Monoclinic Mn3PtTe4 from first principles

The starting structure is that of MnTe (P6_3/mmc), with 1/4 of the Mn replaced by Pt in one ordered arrangement.

Structure relaxed by PBEsol in the program VASP. Also run on that structure: r2SCAN+rVV10 (VASP).

Computing times, on virtual CPUs of a shared server
Method | k-points | One run
PBEsol (VASP) | 9×6×9 | 3.2 min on 16 CPUs
r2SCAN+rVV10 (VASP) | 9×6×9 | 10 min on 16 CPUs
One run is the wall time to compute the 8-atom cell from scratch, at fixed geometry with those k-points, plus any analysis of its bands, orbitals and charges, which differs between methods.

The density of states is a broadened average over interpolated bands, and can be 20% or more from the value at the Fermi level itself. The formation energy's elemental references include antiferromagnetic fcc Mn. The spins were started parallel.

Method | Formation energy (eV/atom) | Spin moment per atom (μB) | Volume per atom (Å³) | Density of states within 0.4 eV of E_F (states/eV per atom)
PBEsol | −0.069 | 1.28 | 20.75 | 0.77
r2SCAN+rVV10 | n/a | 1.45 | n/a | 0.50

It has no band gap in PBEsol, and the states at the Fermi level are mainly Mn d. Local-orbital LDA in the program SIESTA disagrees on the formation energy, giving 0.124 eV/atom.

The crystal is monoclinic (C2/m). Its primitive cell in fractional coordinates:
a, b, c = 4.105, 7.332, 6.948 Å; α, β, γ = 57.87°, 107.18°, 90°
Mn 0.7499 0.2456 0.4999
Mn 0 0 0
Mn 0.2501 0.7544 0.5001
Te 0.8805 0.796 0.761
Te 0.6259 0.7136 0.2518
Te 0.3741 0.2864 0.7482
Te 0.1195 0.204 0.239
Pt 0.5 0.5 0